Crystal record: YFe8Al4 (I4/mmm)

The starting structure is Materials Project mp-1207708.

VASP relaxed the atoms and the lattice in PBE, with PBE PAW potentials (Al, Fe_pv, Y_sv), a 520 eV cutoff, Gaussian smearing of 0.1 eV and 6×6×6 k-points along the computed cell's own vectors. The spins are collinear and spin–orbit coupling is left out, so no moment has an orbital part. An atom's moment is the part within a sphere round it, so the atoms' moments needn't add up to the cell's. In a test, such moments on V to Ni lay typically 0.2 to 0.4 μB from measured ordered moments. In a test, a search of spin orders like the one below ended with antiparallel spins for three in four known antiferromagnets, and with parallel ones for seven in eight ferromagnets.

Computing times, on virtual CPUs of a shared Intel Xeon server
Method | k-points | Work | Runs | Total CPU time
PBE (VASP) | 6×6×6 | 1 cell of 13 atoms, relaxed | 5 | 4.9 h
A total includes any relaxation, mostly from another method's geometry, and further runs for band edges, spin states, other properties or references, whose cells and meshes can differ.

The PBE formation energy is against the pure elements, each relaxed by the same method, and has no fitted corrections. In a test on known compounds, such values lay typically 0.05 eV per atom from measured enthalpies, and over 0.18 in one case of ten. It doesn't show whether the crystal is stable against other compounds.

The crystal is tetragonal, I4/mmm (No. 139), with a = 8.489 Å, c = 4.940 Å. These and the sites are of the conventional cell, and the computed one has 13 atoms.

Element | Site | Position | Spin moment in PBE (μB)
Al | 8i | 0, 0.3451, 0 | −0.06
Fe | 8f | 1/4, 1/4, 1/4 | 1.90
Fe | 8j | 0, 0.2310, 1/2 | 2.21
Y | 2a | 0, 0, 0 | −0.26

Property | Method and value
Net spin moment of the 13-atom cell | PBE gives 15.39 μB
Formation energy | PBE gives −0.231 eV/atom
Volume | PBE gives 13.69 Å³ per atom

In PBE the state given has parallel spins, and no gap or one of under 0.1 eV. Its spins started with sizes of 3 μB on Fe. The crystal was first relaxed from a start with parallel spins, and two other patterns of signs were then tried at that geometry. The first state is the one given. The nearest other had antiparallel spins that cancel, and lay 44 meV per atom of Fe above it. An order that wasn't tried may lie lower. The relaxation kept the symmetry of the atoms and their starting spins. Any distortions of under 0.02 Å were then averaged out.